Relaxed structures: ScCo4Sn2Ge4

Films of ScCo4Sn2Ge4 with (001) faces were cut to different thicknesses. Each has the bulk's composition, and bare surfaces. Indices refer to the conventional cell of the ordered crystal (I-42m). The in-plane lattice was held at the bulk's, and all atoms relaxed.

The (001) surface of ScCo4Sn2Ge4 (I-42m), 4.1 Å film, relaxed in r2SCAN:
11
Lattice="6.4857 0 0 0 6.4857 0 0 0 16.3864" pbc="T T F"
Ge 5.524 0.961 6.381
Ge 0.961 5.524 6.381
Co 1.115 1.115 7.643
Co 5.37 5.37 7.643
Sn 3.243 0 8.193
Sn 0 3.243 8.193
Sc 3.243 3.243 8.193
Co 5.37 1.115 8.743
Co 1.115 5.37 8.743
Ge 0.961 0.961 10.005
Ge 5.524 5.524 10.005

The (001) surface of ScCo4Sn2Ge4 (I-42m), 4.1 Å film, relaxed in PBEsol:
11
Lattice="6.4557 0 0 0 6.4557 0 0 0 16.3864" pbc="T T F"
Ge 5.479 0.977 6.379
Ge 0.977 5.479 6.379
Co 1.099 1.099 7.631
Co 5.357 5.357 7.631
Sn 3.228 0 8.193
Sn 0 3.228 8.193
Sc 3.228 3.228 8.193
Co 5.357 1.099 8.755
Co 1.099 5.357 8.755
Ge 0.977 0.977 10.008
Ge 5.479 5.479 10.008

The (001) surface of ScCo4Sn2Ge4 (I-42m), 4.1 Å film, relaxed in r2SCAN+rVV10:
11
Lattice="6.4633 0 0 0 6.4633 0 0 0 16.3864" pbc="T T F"
Ge 5.496 0.967 6.379
Ge 0.967 5.496 6.379
Co 1.106 1.106 7.637
Co 5.358 5.358 7.637
Sn 3.232 0 8.193
Sn 0 3.232 8.193
Sc 3.232 3.232 8.193
Co 5.358 1.106 8.749
Co 1.106 5.358 8.749
Ge 0.967 0.967 10.007
Ge 5.496 5.496 10.007

The (001) surface of ScCo4Sn2Ge4 (I-42m), 8.3 Å film, relaxed in r2SCAN:
22
Lattice="6.4857 0 0 0 6.4857 0 0 0 20.5257" pbc="T T F"
Ge 5.497 0.989 6.287
Ge 0.989 5.497 6.287
Co 0.971 0.971 7.596
Co 5.514 5.514 7.596
Sn 3.243 0 7.844
Sn 0 3.243 7.844
Sc 3.243 3.243 8.275
Co 5.275 1.211 8.852
Co 1.211 5.275 8.852
Ge 1.049 1.049 9.865
Ge 5.437 5.437 9.865
Ge 4.292 2.194 10.66
Ge 2.194 4.292 10.66
Co 2.032 2.032 11.673
Co 4.454 4.454 11.673
Sc 0 0 12.251
Sn 3.243 0 12.681
Sn 0 3.243 12.681
Co 4.214 2.272 12.929
Co 2.272 4.214 12.929
Ge 2.254 2.254 14.239
Ge 4.232 4.232 14.239

The (001) surface of ScCo4Sn2Ge4 (I-42m), 8.3 Å film, relaxed in PBEsol:
22
Lattice="6.4557 0 0 0 6.4557 0 0 0 20.5257" pbc="T T F"
Ge 5.46 0.996 6.283
Ge 0.996 5.46 6.283
Co 0.969 0.969 7.59
Co 5.487 5.487 7.59
Sn 3.228 0 7.858
Sn 0 3.228 7.858
Sc 3.228 3.228 8.304
Co 5.275 1.18 8.864
Co 1.18 5.275 8.864
Ge 1.076 1.076 9.86
Ge 5.379 5.379 9.86
Ge 4.304 2.152 10.665
Ge 2.152 4.304 10.665
Co 2.048 2.048 11.661
Co 4.408 4.408 11.661
Sc 0 0 12.222
Sn 3.228 0 12.668
Sn 0 3.228 12.668
Co 4.197 2.259 12.936
Co 2.259 4.197 12.936
Ge 2.232 2.232 14.242
Ge 4.223 4.223 14.242

The (001) surface of ScCo4Sn2Ge4 (I-42m), 8.3 Å film, relaxed in r2SCAN+rVV10:
22
Lattice="6.4633 0 0 0 6.4633 0 0 0 20.5257" pbc="T T F"
Ge 5.471 0.992 6.288
Ge 0.992 5.471 6.288
Co 0.967 0.967 7.596
Co 5.496 5.496 7.596
Sn 3.232 0 7.854
Sn 0 3.232 7.854
Sc 3.232 3.232 8.281
Co 5.264 1.199 8.86
Co 1.199 5.264 8.86
Ge 1.054 1.054 9.864
Ge 5.409 5.409 9.864
Ge 4.286 2.177 10.662
Ge 2.177 4.286 10.662
Co 2.033 2.033 11.666
Co 4.431 4.431 11.666
Sc 0 0 12.245
Sn 3.232 0 12.672
Sn 0 3.232 12.672
Co 4.198 2.265 12.929
Co 2.265 4.198 12.929
Ge 2.239 2.239 14.238
Ge 4.224 4.224 14.238
